Computed properties of VNb3C2N2 (P4/mmm)

This crystal was modelled from TiNb3C2N2 (P4/mmm; itself made from NbN by substitution) by replacing Ti by V.

How was it computed?
Our DFT code relaxed the cell in r2SCAN, with our DFT code's soft PAW datasets, plane waves to 500 eV, Gaussian smearing of 0.1 eV. A copy was also relaxed with the hybrid HSE06 (our DFT code) and PBEsol (our DFT code).

Computing times, on virtual CPUs of a shared AMD EPYC server
Method | k-points | One run
r2SCAN (our DFT code) | 8×8×8 | 38 s on 1 CPU
r2SCAN (VASP) | 8×8×8 | not given
PBEsol (our DFT code) | 8×8×8 | 26 s on 1 CPU
r2SCAN+SOC (our DFT code) | 8×8×8 | 75 s on 1 CPU
r2SCAN-L (VASP) | 8×8×8 | not given
HSE06 (our DFT code) | 7×7×7 | 67 s on 4 CPUs
One run is the wall time to compute the 8-atom cell from scratch, at fixed geometry with those k-points, plus any analysis of its bands, orbitals and charges, which differs between methods.

The formation energy's elemental references include diamond-cubic C. HSE06 tends to make a metal's bands too wide and its moments too large, so a GGA is often nearer to measurement. The density of states is a broadened average over interpolated bands, and can be 20% or more from the value at the Fermi level itself.

Where are the atoms?
The crystal is tetragonal (P4/mmm). Its primitive cell in JSON:
{"lattice_angstrom": [[4.3679, 0.0, 0.0], [0.0, 4.3679, 0.0], [0.0, 0.0, 4.4055]], "species": ["C", "C", "N", "N", "V", "Nb", "Nb", "Nb"], "fractional": [[0.0, 0.5, 0.5], [0.5, 0.0, 0.5], [0.0, 0.0, 0.0], [0.5, 0.5, 0.0], [0.5, 0.5, 0.5], [0.5, 0.0, 0.0], [0.0, 0.0, 0.5], [0.0, 0.5, 0.0]]}

What does the calculation predict?
Property | Method and value
Formation energy (eV/atom) | r2SCAN gives −0.866, HSE06 gives −0.806, PBEsol gives −0.856
Volume per atom (Å³) | r2SCAN gives 10.51, HSE06 gives 10.29, PBEsol gives 10.29
Bulk modulus (GPa) | PBEsol gives 327
Density of states at E_F (states/eV per atom) | r2SCAN gives 0.51, HSE06 gives 0.42, PBEsol gives 0.51

It has no band gap in r2SCAN, and the states at the Fermi level are mainly V d and Nb d. It has none in HSE06 either.

What is known of its stability?
At 0 K, PBEsol finds no imaginary vibration at the zone centre, though HSE06 finds it unstable, with imaginary vibration at the zone centre (down to 130i cm⁻¹).